InHf3Zr2N4 (Cm)

This crystal was built from ScHf5N4 (C2/m) by replacing Sc by In, then replacing 40% of the Hf by Zr in an ordered pattern.

Method
The geometry is from r2SCAN (VASP, 520 eV cutoff) under symmetry constraints. Values from PBEsol (VASP), the machine-learned potential PET-MAD-S 1.6 and BEEF-vdW (VASP) follow a separate relaxation.

Computing times, on virtual CPUs of a shared Intel Xeon server
Method | k-points | One run
r2SCAN (VASP) | 10×5×10 | 3.5 min on 6 CPUs
PBEsol (VASP) | 10×5×10 | 2.5 min on 4 CPUs
BEEF-vdW (VASP) | 10×5×10 | 3.5 min on 4 CPUs
PET-MAD-S 1.6 | n/a | under 1 s on 1 CPU
One run is the wall time to compute the 10-atom cell from scratch, at fixed geometry with those k-points, plus any analysis of its bands, orbitals and charges, which differs between methods.

BEEF-vdW is a GGA with nonlocal correlation for dispersion forces, fitted with surface chemistry in mind. The density of states is a broadened average over interpolated bands, and can be 20% or more from the value at the Fermi level itself.

Structure
Monoclinic, Cm (No. 8), with a = 13.751 Å, b = 3.266 Å, c = 6.600 Å, β = 103.9°
N 2a (0.8338, 0, 0.919), 2a (0.1701, 0, 0.095), 2a (0.5052, 0, 0.251), 2a (0.4923, 0, 0.744)
In 2a (0.0014, 0, 0.998)
Zr 2a (0.9966, 0, 0.497), 2a (0.6631, 0, 0.840)
Hf 2a (0.6742, 0, 0.325), 2a (0.3263, 0, 0.677), 2a (0.3370, 0, 0.154)

Properties
Property | Method and value
Formation energy (eV/atom) | r2SCAN gives −1.042, PBEsol gives −1.013, PET-MAD-S 1.6 gives −1.047, BEEF-vdW gives −0.791
Volume per atom (Å³) | r2SCAN gives 14.39, PBEsol gives 14.14, PET-MAD-S 1.6 gives 14.56, BEEF-vdW gives 14.63
Bulk modulus (GPa) | PET-MAD-S 1.6 gives 172
Density of states within 0.4 eV of E_F (states/eV per atom) | r2SCAN gives 0.44, PBEsol gives 0.49, BEEF-vdW gives 0.51

It has no band gap in r2SCAN, and the states at the Fermi level are mainly Hf d and Zr d.

Stability
At 0 K, PET-MAD-S 1.6 finds no imaginary vibration in a supercell of 80 atoms. Its r2SCAN energy of mixing from InHf5N4 and InZr5N4 in the C2/m structure is −10 meV/atom.